Relaxed structures: In3AlB2N6

In In3AlB2N6 at 2.5 GPa, every N atom was replaced by P or As. Each began in the structure of In3AlB2N6, and the atoms and the lattice relaxed at 2.5 GPa within its symmetry.

In3AlB2P6 (Cm), at 2.5 GPa, relaxed in r2SCAN (VASP):
{"group": "Cm", "cell": {"a": 14.327, "b": 3.705, "c": 8.952, "beta": 106.01}, "sites": [["Al", "2a", 0.3826, 0, 0.2777], ["B", "2a", 0.2959, 0.5, 0.5688], ["B", "2a", 0.4401, 0, 0.8781], ["In", "2a", 0.059, 0, 0.6123], ["In", "2a", 0.1053, 0, 0.2262], ["In", "2a", 0.2274, 0.5, 0.9257], ["P", "2a", 0.0516, 0.5, 0.7885], ["P", "2a", 0.2125, 0, 0.5183], ["P", "2a", 0.2373, 0, 0.1032], ["P", "2a", 0.3622, 0.5, 0.7988], ["P", "2a", 0.3892, 0.5, 0.4356], ["P", "2a", 0.487, 0, 0.1166]]}

In3AlB2P6 (Cm), at 2.5 GPa, relaxed in PBEsol (GPAW):
{"group": "Cm", "cell": {"a": 14.26, "b": 3.675, "c": 8.929, "beta": 106.2}, "sites": [["Al", "2a", 0.3832, 0, 0.278], ["B", "2a", 0.2952, 0.5, 0.5692], ["B", "2a", 0.4395, 0, 0.8774], ["In", "2a", 0.0595, 0, 0.6113], ["In", "2a", 0.1052, 0, 0.2276], ["In", "2a", 0.228, 0.5, 0.9246], ["P", "2a", 0.0515, 0.5, 0.7888], ["P", "2a", 0.2133, 0, 0.519], ["P", "2a", 0.2365, 0, 0.1029], ["P", "2a", 0.3629, 0.5, 0.7988], ["P", "2a", 0.3886, 0.5, 0.4373], ["P", "2a", 0.4867, 0, 0.1151]]}

In3AlB2As6 (Cm), at 2.5 GPa, relaxed in r2SCAN (VASP):
{"group": "Cm", "cell": {"a": 14.866, "b": 3.861, "c": 9.3, "beta": 105.99}, "sites": [["Al", "2a", 0.3825, 0, 0.2772], ["As", "2a", 0.0523, 0.5, 0.7865], ["As", "2a", 0.2112, 0, 0.5168], ["As", "2a", 0.2368, 0, 0.1027], ["As", "2a", 0.3617, 0.5, 0.8006], ["As", "2a", 0.3901, 0.5, 0.434], ["As", "2a", 0.4887, 0, 0.1195], ["B", "2a", 0.2953, 0.5, 0.5675], ["B", "2a", 0.4403, 0, 0.8793], ["In", "2a", 0.0588, 0, 0.6119], ["In", "2a", 0.1054, 0, 0.2272], ["In", "2a", 0.2267, 0.5, 0.9268]]}

In3AlB2As6 (Cm), at 2.5 GPa, relaxed in PBEsol (GPAW):
{"group": "Cm", "cell": {"a": 14.801, "b": 3.832, "c": 9.276, "beta": 106.16}, "sites": [["Al", "2a", 0.3827, 0, 0.277], ["As", "2a", 0.0523, 0.5, 0.7865], ["As", "2a", 0.2123, 0, 0.518], ["As", "2a", 0.2355, 0, 0.1022], ["As", "2a", 0.3626, 0.5, 0.8006], ["As", "2a", 0.3895, 0.5, 0.4354], ["As", "2a", 0.4885, 0, 0.1181], ["B", "2a", 0.2947, 0.5, 0.5679], ["B", "2a", 0.44, 0, 0.8787], ["In", "2a", 0.0592, 0, 0.6107], ["In", "2a", 0.1053, 0, 0.2293], ["In", "2a", 0.2274, 0.5, 0.9255]]}
